Relaxed structures: PtPdNi2Si2

One point defect at a time was put into PtPdNi2Si2: Pd-on-Si antisite (next to 4 Ni, 4 Pd and 1 Pt); Si-on-Pt antisite; Ni-on-Pt antisite. The perfect cell has 24 atoms. Its lattice was held, and the atoms relaxed.

A neutral Pd-on-Si antisite (next to 4 Ni, 4 Pd and 1 Pt) in PtPdNi2Si2 (P4mm), 24-atom cell, relaxed in r2SCAN:
{"group": "I4mm", "cell": {"a": 7.084, "c": 12.044}, "sites": [["Ni", "8d", 0, 0.2513, 0.7516], ["Ni", "8d", 0, 0.2561, 0.2419], ["Pd", "2a", 0, 0, 0.3812], ["Pd", "8c", 0.2363, 0.2363, 0.9323], ["Pt", "2a", 0, 0, 0.0733], ["Pt", "2a", 0, 0, 0.5902], ["Pt", "4b", 0, 0.5, 0.0659], ["Si", "2a", 0, 0, 0.8715], ["Si", "4b", 0, 0.5, 0.3696], ["Si", "8c", 0.2477, 0.2477, 0.6263]]}

A neutral Pd-on-Si antisite (next to 4 Ni, 4 Pd and 1 Pt) in PtPdNi2Si2 (P4mm), 24-atom cell, relaxed in PBEsol:
{"group": "I4mm", "cell": {"a": 7.049, "c": 12.042}, "sites": [["Ni", "8d", 0, 0.2513, 0.7516], ["Ni", "8d", 0, 0.2554, 0.2422], ["Pd", "2a", 0, 0, 0.3814], ["Pd", "8c", 0.2367, 0.2367, 0.9321], ["Pt", "2a", 0, 0, 0.0728], ["Pt", "2a", 0, 0, 0.5893], ["Pt", "4b", 0, 0.5, 0.0664], ["Si", "2a", 0, 0, 0.8718], ["Si", "4b", 0, 0.5, 0.3702], ["Si", "8c", 0.2477, 0.2477, 0.6259]]}

A neutral Si-on-Pt antisite in PtPdNi2Si2 (P4mm), 24-atom cell, relaxed in r2SCAN:
{"group": "I4mm", "cell": {"a": 7.084, "c": 12.044}, "sites": [["Ni", "8d", 0, 0.2435, 0.2607], ["Ni", "8d", 0, 0.2544, 0.7365], ["Pd", "8c", 0.2363, 0.2363, 0.927], ["Pt", "2a", 0, 0, 0.0647], ["Pt", "4b", 0, 0.5, 0.0631], ["Si", "2a", 0, 0, 0.3993], ["Si", "2a", 0, 0, 0.6076], ["Si", "2a", 0, 0, 0.8579], ["Si", "4b", 0, 0.5, 0.3696], ["Si", "8c", 0.2362, 0.2362, 0.126]]}

A neutral Si-on-Pt antisite in PtPdNi2Si2 (P4mm), 24-atom cell, relaxed in PBEsol:
{"group": "I4mm", "cell": {"a": 7.049, "c": 12.042}, "sites": [["Ni", "8d", 0, 0.2434, 0.2605], ["Ni", "8d", 0, 0.2548, 0.737], ["Pd", "8c", 0.2372, 0.2372, 0.9271], ["Pt", "2a", 0, 0, 0.0639], ["Pt", "4b", 0, 0.5, 0.0634], ["Si", "2a", 0, 0, 0.3994], ["Si", "2a", 0, 0, 0.6065], ["Si", "2a", 0, 0, 0.8584], ["Si", "4b", 0, 0.5, 0.3701], ["Si", "8c", 0.2362, 0.2362, 0.1255]]}

A neutral Ni-on-Pt antisite in PtPdNi2Si2 (P4mm), 24-atom cell, relaxed in r2SCAN:
{"group": "I4mm", "cell": {"a": 7.084, "c": 12.044}, "sites": [["Ni", "2a", 0, 0, 0.5707], ["Ni", "8d", 0, 0.2486, 0.7484], ["Ni", "8d", 0, 0.2494, 0.25], ["Pd", "8c", 0.2468, 0.2468, 0.4326], ["Pt", "2a", 0, 0, 0.0676], ["Pt", "4b", 0, 0.5, 0.0675], ["Si", "2a", 0, 0, 0.3764], ["Si", "2a", 0, 0, 0.8705], ["Si", "4b", 0, 0.5, 0.3702], ["Si", "8c", 0.2486, 0.2486, 0.6278]]}

A neutral Ni-on-Pt antisite in PtPdNi2Si2 (P4mm), 24-atom cell, relaxed in PBEsol:
{"group": "I4mm", "cell": {"a": 7.049, "c": 12.042}, "sites": [["Ni", "2a", 0, 0, 0.5709], ["Ni", "8d", 0, 0.2486, 0.7486], ["Ni", "8d", 0, 0.2493, 0.25], ["Pd", "8c", 0.2472, 0.2472, 0.4323], ["Pt", "2a", 0, 0, 0.068], ["Pt", "4b", 0, 0.5, 0.0676], ["Si", "2a", 0, 0, 0.3769], ["Si", "2a", 0, 0, 0.8712], ["Si", "4b", 0, 0.5, 0.3706], ["Si", "8c", 0.2482, 0.2482, 0.6272]]}
